Relaxed structures: TiAg2Al9

One point defect at a time was put into TiAg2Al9: Al vacancy (site 1 of 4); Al vacancy (site 2 of 4); Ag vacancy. The perfect cell has 48 atoms. Its lattice was held, and the atoms relaxed.

TiAg2Al9 (P4/mmm), relaxed in r2SCAN+D3(BJ):
{"group": "P4/mmm", "cell": {"a": 3.938, "c": 12.294}, "sites": [["Ag", "2g", 0, 0, 0.1695], ["Al", "1d", 0.5, 0.5, 0.5], ["Al", "2f", 0, 0.5, 0], ["Al", "2h", 0.5, 0.5, 0.1665], ["Al", "4i", 0, 0.5, 0.3361], ["Ti", "1b", 0, 0, 0.5]]}

A neutral Al vacancy (site 1 of 4) in TiAg2Al9 (P4/mmm), 48-atom cell, relaxed in r2SCAN:
{"group": "Imm2", "cell": {"a": 7.927, "b": 7.927, "c": 24.749}, "sites": [["Ag", "4c", 0.2078, 0, 0.6437], ["Ag", "4c", 0.23, 0, 0.1736], ["Ag", "4c", 0.2457, 0.5, 0.8379], ["Ag", "4c", 0.2479, 0, 0.8281], ["Al", "2a", 0, 0, 0.0838], ["Al", "2a", 0, 0, 0.2577], ["Al", "2a", 0, 0, 0.4215], ["Al", "2a", 0, 0, 0.7387], ["Al", "2a", 0, 0, 0.9175], ["Al", "2b", 0, 0.5, 0.0834], ["Al", "2b", 0, 0.5, 0.2486], ["Al", "2b", 0, 0.5, 0.4191], ["Al", "2b", 0, 0.5, 0.5812], ["Al", "2b", 0, 0.5, 0.7531], ["Al", "2b", 0, 0.5, 0.9202], ["Al", "4d", 0, 0.2463, 0.5021], ["Al", "4d", 0, 0.2483, 0.001], ["Al", "4d", 0, 0.2487, 0.8344], ["Al", "4d", 0, 0.2491, 0.3361], ["Al", "4d", 0, 0.2653, 0.1679], ["Al", "4d", 0, 0.2667, 0.6661], ["Al", "8e", 0.2487, 0.2466, 0.7499], ["Al", "8e", 0.2494, 0.2614, 0.5821], ["Al", "8e", 0.2497, 0.2496, 0.4195], ["Ti", "4c", 0.2468, 0.5, 0.0029], ["Ti", "4c", 0.2492, 0, 0]]}

A neutral Al vacancy (site 1 of 4) in TiAg2Al9 (P4/mmm), 48-atom cell, relaxed in PBEsol:
{"group": "Imm2", "cell": {"a": 7.912, "b": 7.912, "c": 24.746}, "sites": [["Ag", "4c", 0.216, 0.5, 0.6449], ["Ag", "4c", 0.2325, 0.5, 0.174], ["Ag", "4c", 0.2458, 0.5, 0.8266], ["Ag", "4c", 0.2477, 0, 0.8399], ["Al", "2a", 0, 0, 0.0826], ["Al", "2a", 0, 0, 0.2476], ["Al", "2a", 0, 0, 0.4194], ["Al", "2a", 0, 0, 0.5813], ["Al", "2a", 0, 0, 0.7536], ["Al", "2a", 0, 0, 0.9203], ["Al", "2b", 0, 0.5, 0.084], ["Al", "2b", 0, 0.5, 0.2582], ["Al", "2b", 0, 0.5, 0.4217], ["Al", "2b", 0, 0.5, 0.7383], ["Al", "2b", 0, 0.5, 0.9173], ["Al", "4d", 0, 0.2364, 0.1674], ["Al", "4d", 0, 0.2372, 0.6653], ["Al", "4d", 0, 0.2485, 0.336], ["Al", "4d", 0, 0.2502, 0.8343], ["Al", "4d", 0, 0.2522, 0.001], ["Al", "4d", 0, 0.2549, 0.5025], ["Al", "8e", 0.2483, 0.24, 0.582], ["Al", "8e", 0.2487, 0.2526, 0.7497], ["Al", "8e", 0.2495, 0.2489, 0.4195], ["Ti", "4c", 0.246, 0, 0.0025], ["Ti", "4c", 0.2494, 0.5, 0.0002]]}

A neutral Al vacancy (site 1 of 4) in TiAg2Al9 (P4/mmm), 48-atom cell, relaxed in r2SCAN+D3(BJ):
{"group": "Imm2", "cell": {"a": 7.877, "b": 7.877, "c": 24.588}, "sites": [["Ag", "4c", 0.2148, 0, 0.6468], ["Ag", "4c", 0.2334, 0, 0.1722], ["Ag", "4c", 0.2453, 0.5, 0.8367], ["Ag", "4c", 0.2498, 0.5, 0.3297], ["Al", "2a", 0, 0, 0.0836], ["Al", "2a", 0, 0, 0.256], ["Al", "2a", 0, 0, 0.421], ["Al", "2a", 0, 0, 0.7409], ["Al", "2a", 0, 0, 0.9176], ["Al", "2b", 0, 0.5, 0.0832], ["Al", "2b", 0, 0.5, 0.2484], ["Al", "2b", 0, 0.5, 0.4189], ["Al", "2b", 0, 0.5, 0.5816], ["Al", "2b", 0, 0.5, 0.7524], ["Al", "2b", 0, 0.5, 0.9198], ["Al", "4d", 0, 0.246, 0.5021], ["Al", "4d", 0, 0.2478, 0.3356], ["Al", "4d", 0, 0.2478, 0.8341], ["Al", "4d", 0, 0.2483, 0.0009], ["Al", "4d", 0, 0.263, 0.1678], ["Al", "4d", 0, 0.2634, 0.6663], ["Al", "8e", 0.2486, 0.2593, 0.5823], ["Al", "8e", 0.2492, 0.2461, 0.7498], ["Al", "8e", 0.2498, 0.2491, 0.4192], ["Ti", "4c", 0.2471, 0.5, 0.0027], ["Ti", "4c", 0.2499, 0, 0.0001]]}

A neutral Al vacancy (site 2 of 4) in TiAg2Al9 (P4/mmm), 48-atom cell, relaxed in r2SCAN:
{"group": "I4mm", "cell": {"a": 7.927, "c": 24.749}, "sites": [["Ag", "8c", 0.232, 0.232, 0.6664], ["Ag", "8c", 0.2492, 0.2492, 0.8351], ["Al", "2a", 0, 0, 0], ["Al", "2a", 0, 0, 0.1656], ["Al", "2a", 0, 0, 0.332], ["Al", "2a", 0, 0, 0.4997], ["Al", "2a", 0, 0, 0.8352], ["Al", "4b", 0, 0.5, 0.0012], ["Al", "4b", 0, 0.5, 0.1655], ["Al", "4b", 0, 0.5, 0.3319], ["Al", "8d", 0, 0.2481, 0.2481], ["Al", "8d", 0, 0.2482, 0.582], ["Al", "8d", 0, 0.2486, 0.9189], ["Al", "8d", 0, 0.2497, 0.7508], ["Al", "8d", 0, 0.2502, 0.0827], ["Al", "8d", 0, 0.2507, 0.4171], ["Ti", "8c", 0.2493, 0.2493, 0.4998]]}

A neutral Al vacancy (site 2 of 4) in TiAg2Al9 (P4/mmm), 48-atom cell, relaxed in PBEsol:
{"group": "I4mm", "cell": {"a": 7.912, "c": 24.746}, "sites": [["Ag", "8c", 0.2334, 0.2334, 0.666], ["Ag", "8c", 0.2489, 0.2489, 0.8352], ["Al", "2a", 0, 0, 0.0001], ["Al", "2a", 0, 0, 0.1657], ["Al", "2a", 0, 0, 0.3321], ["Al", "2a", 0, 0, 0.4997], ["Al", "2a", 0, 0, 0.8352], ["Al", "4b", 0, 0.5, 0.0014], ["Al", "4b", 0, 0.5, 0.1656], ["Al", "4b", 0, 0.5, 0.3317], ["Al", "8d", 0, 0.2475, 0.5824], ["Al", "8d", 0, 0.2484, 0.75], ["Al", "8d", 0, 0.2486, 0.2483], ["Al", "8d", 0, 0.2488, 0.919], ["Al", "8d", 0, 0.2502, 0.0826], ["Al", "8d", 0, 0.2509, 0.4172], ["Ti", "8c", 0.2491, 0.2491, 0.5]]}

A neutral Al vacancy (site 2 of 4) in TiAg2Al9 (P4/mmm), 48-atom cell, relaxed in r2SCAN+D3(BJ):
{"group": "I4mm", "cell": {"a": 7.877, "c": 24.588}, "sites": [["Ag", "8c", 0.2322, 0.2322, 0.6664], ["Ag", "8c", 0.2491, 0.2491, 0.8349], ["Al", "2a", 0, 0, 0.0001], ["Al", "2a", 0, 0, 0.1658], ["Al", "2a", 0, 0, 0.332], ["Al", "2a", 0, 0, 0.4998], ["Al", "2a", 0, 0, 0.835], ["Al", "4b", 0, 0.5, 0.0012], ["Al", "4b", 0, 0.5, 0.1657], ["Al", "4b", 0, 0.5, 0.3319], ["Al", "8d", 0, 0.2481, 0.5822], ["Al", "8d", 0, 0.2481, 0.2482], ["Al", "8d", 0, 0.2487, 0.9188], ["Al", "8d", 0, 0.2496, 0.7506], ["Al", "8d", 0, 0.2502, 0.0828], ["Al", "8d", 0, 0.2507, 0.4171], ["Ti", "8c", 0.2494, 0.2494, 0.4999]]}

A neutral Ag vacancy in TiAg2Al9 (P4/mmm), 48-atom cell, relaxed in r2SCAN:
{"group": "I4mm", "cell": {"a": 7.927, "c": 24.749}, "sites": [["Ag", "2a", 0, 0, 0.0868], ["Ag", "2a", 0, 0, 0.5937], ["Ag", "2a", 0, 0, 0.9114], ["Ag", "4b", 0, 0.5, 0.0761], ["Ag", "4b", 0, 0.5, 0.4158], ["Al", "8c", 0.2453, 0.2453, 0.4167], ["Al", "8c", 0.2496, 0.2496, 0.2506], ["Al", "8c", 0.2497, 0.2497, 0.5837], ["Al", "8d", 0, 0.2423, 0.4995], ["Al", "8d", 0, 0.2454, 0.9988], ["Al", "8d", 0, 0.246, 0.3337], ["Al", "8d", 0, 0.2488, 0.8317], ["Al", "8d", 0, 0.2519, 0.1681], ["Al", "8d", 0, 0.2552, 0.6687], ["Ti", "2a", 0, 0, 0.2512], ["Ti", "2a", 0, 0, 0.7487], ["Ti", "4b", 0, 0.5, 0.2515]]}

A neutral Ag vacancy in TiAg2Al9 (P4/mmm), 48-atom cell, relaxed in PBEsol:
{"group": "I4mm", "cell": {"a": 7.912, "c": 24.746}, "sites": [["Ag", "2a", 0, 0, 0.0865], ["Ag", "2a", 0, 0, 0.5957], ["Ag", "2a", 0, 0, 0.91], ["Ag", "4b", 0, 0.5, 0.0759], ["Ag", "4b", 0, 0.5, 0.4156], ["Al", "8c", 0.245, 0.245, "5/12"], ["Al", "8c", 0.2494, 0.2494, 0.5838], ["Al", "8c", 0.2494, 0.2494, 0.2507], ["Al", "8d", 0, 0.2422, 0.4997], ["Al", "8d", 0, 0.2454, 0.9984], ["Al", "8d", 0, 0.2458, 0.3337], ["Al", "8d", 0, 0.2492, 0.8316], ["Al", "8d", 0, 0.2513, 0.1681], ["Al", "8d", 0, 0.2561, 0.669], ["Ti", "2a", 0, 0, 0.2512], ["Ti", "2a", 0, 0, 0.7487], ["Ti", "4b", 0, 0.5, 0.2516]]}

A neutral Ag vacancy in TiAg2Al9 (P4/mmm), 48-atom cell, relaxed in r2SCAN+D3(BJ):
{"group": "I4mm", "cell": {"a": 7.877, "c": 24.588}, "sites": [["Ag", "2a", 0, 0, 0.0871], ["Ag", "2a", 0, 0, 0.5912], ["Ag", "2a", 0, 0, 0.9127], ["Ag", "4b", 0, 0.5, 0.077], ["Ag", "4b", 0, 0.5, 0.4155], ["Al", "8c", 0.2446, 0.2446, 0.4168], ["Al", "8c", 0.2497, 0.2497, 0.2506], ["Al", "8c", 0.25, 0.25, 0.5837], ["Al", "8d", 0, 0.2429, 0.4993], ["Al", "8d", 0, 0.2457, 0.3338], ["Al", "8d", 0, 0.246, 0.999], ["Al", "8d", 0, 0.2486, 0.8319], ["Al", "8d", 0, 0.2522, 0.1681], ["Al", "8d", 0, 0.2542, 0.6685], ["Ti", "2a", 0, 0, 0.2511], ["Ti", "2a", 0, 0, 0.7488], ["Ti", "4b", 0, 0.5, 0.2515]]}
